Relaxed structures: BaCaTi2O6

In BaCaTi2O6, every Ti atom was replaced by Zr, Sn or Hf. Each began in the structure of BaCaTi2O6, and the atoms and the lattice relaxed within its symmetry.

BaCaHf2O6 (Amm2), unstable to distortion according to a learned potential, relaxed in r2SCAN (VASP):
{"group": "Amm2", "cell": {"a": 8.22, "b": 5.805, "c": 5.877}, "sites": [["Ba", "2a", 0, 0, 0.9998], ["Ca", "2b", 0.5, 0, 0.0647], ["Hf", "4c", 0.2545, 0, 0.5001], ["O", "2a", 0, 0, 0.4917], ["O", "2b", 0.5, 0, 0.4703], ["O", "8f", 0.2588, 0.2419, 0.2333]]}

BaCaZr2O6 (Amm2), held on the lattice of BaCaTi2O6, relaxed in r2SCAN (VASP):
{"group": "Amm2", "cell": {"a": 7.818, "b": 5.578, "c": 5.617}, "sites": [["Ba", "2a", 0, 0, 0.003], ["Ca", "2b", 0.5, 0, 0.0448], ["O", "2a", 0, 0, 0.4799], ["O", "2b", 0.5, 0, 0.4603], ["O", "8f", 0.2626, 0.2369, 0.2373], ["Zr", "4c", 0.2548, 0, 0.5113]]}
